Relaxed structures: CdPo

In CdPo, one Cd atom in 16 was replaced by Li or Ag. All runs used one cell of 32 atoms, in which the atoms and the lattice relaxed.

CdPo (F-43m), relaxed in r2SCAN+D3(BJ)-ATM+SOC (our DFT code):
{"group": "F-43m", "cell": {"a": 6.747}, "sites": [["Cd", "4a", 0, 0, 0], ["Po", "4d", 0.25, 0.25, 0.75]]}

CdPo (F-43m), relaxed in OFR2 (VASP):
{"group": "F-43m", "cell": {"a": 6.683}, "sites": [["Cd", "4a", 0, 0, 0], ["Po", "4d", 0.25, 0.25, 0.75]]}

CdPo (F-43m), relaxed in HSE06 (VASP):
{"group": "F-43m", "cell": {"a": 6.722}, "sites": [["Cd", "4a", 0, 0, 0], ["Po", "4d", 0.25, 0.25, 0.75]]}

Li substituting for Cd in CdPo (F-43m), 1 in 16, relaxed in r2SCAN (our DFT code):
{"group": "I-43m", "cell": {"a": 13.445}, "sites": [["Cd", "6b", 0, 0, 0.5], ["Cd", "24g", 0.0045, 0.2483, 0.7517], ["Li", "2a", 0, 0, 0], ["Po", "8c", 0.1205, 0.1205, 0.8795], ["Po", "24g", 0.1248, 0.1248, 0.3735]]}

Li substituting for Cd in CdPo (F-43m), 1 in 16, relaxed in PBEsol (our DFT code):
{"group": "I-43m", "cell": {"a": 13.315}, "sites": [["Cd", "6b", 0, 0, 0.5], ["Cd", "24g", 0.0044, 0.2483, 0.7517], ["Li", "2a", 0, 0, 0], ["Po", "8c", 0.1202, 0.1202, 0.8798], ["Po", "24g", 0.1247, 0.1247, 0.3735]]}

Li substituting for Cd in CdPo (F-43m), 1 in 16, relaxed in r2SCAN+D3(BJ)-ATM+SOC (our DFT code):
{"group": "I-43m", "cell": {"a": 13.431}, "sites": [["Cd", "6b", 0, 0, 0.5], ["Cd", "24g", 0.0043, 0.248, 0.752], ["Li", "2a", 0, 0, 0], ["Po", "8c", 0.1198, 0.1198, 0.8802], ["Po", "24g", 0.125, 0.125, 0.3738]]}

Li substituting for Cd in CdPo (F-43m), 1 in 16, relaxed in OFR2 (VASP):
{"group": "I-43m", "cell": {"a": 13.308}, "sites": [["Cd", "6b", 0, 0, 0.5], ["Cd", "24g", 0.0047, 0.2484, 0.7516], ["Li", "2a", 0, 0, 0], ["Po", "8c", 0.12, 0.12, 0.88], ["Po", "24g", 0.1247, 0.1247, 0.3735]]}

Ag substituting for Cd in CdPo (F-43m), 1 in 16, relaxed in r2SCAN (our DFT code):
{"group": "I-43m", "cell": {"a": 13.466}, "sites": [["Ag", "2a", 0, 0, 0], ["Cd", "6b", 0, 0, 0.5], ["Cd", "24g", 0.0029, 0.2491, 0.7509], ["Po", "8c", 0.1222, 0.1222, 0.8778], ["Po", "24g", 0.1247, 0.1247, 0.3738]]}

Ag substituting for Cd in CdPo (F-43m), 1 in 16, relaxed in PBEsol (our DFT code):
{"group": "I-43m", "cell": {"a": 13.327}, "sites": [["Ag", "2a", 0, 0, 0], ["Cd", "6b", 0, 0, 0.5], ["Cd", "24g", 0.0028, 0.2491, 0.7509], ["Po", "8c", 0.1217, 0.1217, 0.8783], ["Po", "24g", 0.1247, 0.1247, 0.3738]]}

Ag substituting for Cd in CdPo (F-43m), 1 in 16, relaxed in r2SCAN+D3(BJ)-ATM+SOC (our DFT code):
{"group": "I-43m", "cell": {"a": 13.456}, "sites": [["Ag", "2a", 0, 0, 0], ["Cd", "6b", 0, 0, 0.5], ["Cd", "24g", 0.0032, 0.2489, 0.7511], ["Po", "8c", 0.1221, 0.1221, 0.8779], ["Po", "24g", 0.1248, 0.1248, 0.3738]]}

Ag substituting for Cd in CdPo (F-43m), 1 in 16, relaxed in OFR2 (VASP):
{"group": "I-43m", "cell": {"a": 13.329}, "sites": [["Ag", "2a", 0, 0, 0], ["Cd", "6b", 0, 0, 0.5], ["Cd", "24g", 0.0033, 0.2491, 0.7509], ["Po", "8c", 0.1219, 0.1219, 0.8781], ["Po", "24g", 0.1246, 0.1246, 0.3734]]}
